Relaxed structures: Cu4Zn3

In Cu4Zn3, a fraction x of the Zn atoms was replaced by Li. Every composition used one cell of 14 atoms with 6 of these sites, and the atoms and the lattice relaxed.

Cu4Zn3 (C2/m), relaxed in r2SCAN:
{"group": "C2/m", "cell": {"a": 4.414, "b": 18.436, "c": 2.636, "beta": 126.6}, "sites": [["Cu", "4g", 0, 0.2855, 0], ["Cu", "4g", 0, 0.4282, 0], ["Zn", "2a", 0, 0, 0], ["Zn", "4g", 0, 0.1456, 0]]}

Cu4Zn3 (C2/m), relaxed in PBEsol:
{"group": "C2/m", "cell": {"a": 4.405, "b": 18.325, "c": 2.621, "beta": 126.45}, "sites": [["Cu", "4g", 0, 0.2855, 0], ["Cu", "4g", 0, 0.4282, 0], ["Zn", "2a", 0, 0, 0], ["Zn", "4g", 0, 0.1456, 0]]}

Cu8LiZn5 (C2/m), relaxed in PBEsol:
{"group": "C2/m", "cell": {"a": 4.411, "b": 18.184, "c": 4.409, "beta": 107.27}, "sites": [["Cu", "4g", 0, 0.286, 0], ["Cu", "4g", 0, 0.4286, 0], ["Cu", "4h", 0, 0.0715, 0.5], ["Cu", "4h", 0, 0.2146, 0.5], ["Li", "2a", 0, 0, 0], ["Zn", "2d", 0, 0.5, 0.5], ["Zn", "4g", 0, 0.1447, 0], ["Zn", "4h", 0, 0.3558, 0.5]]}

Cu8Li3Zn3 (C2/m), relaxed in PBEsol:
{"group": "C2/m", "cell": {"a": 4.412, "b": 18.021, "c": 4.412, "beta": 108.81}, "sites": [["Cu", "4g", 0, 0.2846, 0], ["Cu", "4g", 0, 0.4284, 0], ["Cu", "4h", 0, 0.0712, 0.5], ["Cu", "4h", 0, 0.2138, 0.5], ["Li", "2a", 0, 0, 0], ["Li", "4h", 0, 0.3549, 0.5], ["Zn", "2d", 0, 0.5, 0.5], ["Zn", "4g", 0, 0.1442, 0]]}

Cu8Li5Zn (C2/m), relaxed in PBEsol:
{"group": "C2/m", "cell": {"a": 4.503, "b": 17.743, "c": 4.505, "beta": 112.42}, "sites": [["Cu", "4g", 0, 0.2847, 0], ["Cu", "4g", 0, 0.4292, 0], ["Cu", "4h", 0, 0.0709, 0.5], ["Cu", "4h", 0, 0.2156, 0.5], ["Li", "2a", 0, 0, 0], ["Li", "4g", 0, 0.1455, 0], ["Li", "4h", 0, 0.3554, 0.5], ["Zn", "2d", 0, 0.5, 0.5]]}

Cu4Li3 (C2/m), relaxed in r2SCAN:
{"group": "C2/m", "cell": {"a": 4.58, "b": 17.804, "c": 2.488, "beta": 122.87}, "sites": [["Cu", "4g", 0, 0.2842, 0], ["Cu", "4g", 0, 0.4285, 0], ["Li", "2a", 0, 0, 0], ["Li", "4g", 0, 0.1464, 0]]}

Cu4Li3 (C2/m), relaxed in PBEsol:
{"group": "C2/m", "cell": {"a": 4.55, "b": 17.715, "c": 2.481, "beta": 123.04}, "sites": [["Cu", "4g", 0, 0.2843, 0], ["Cu", "4g", 0, 0.4285, 0], ["Li", "2a", 0, 0, 0], ["Li", "4g", 0, 0.1462, 0]]}
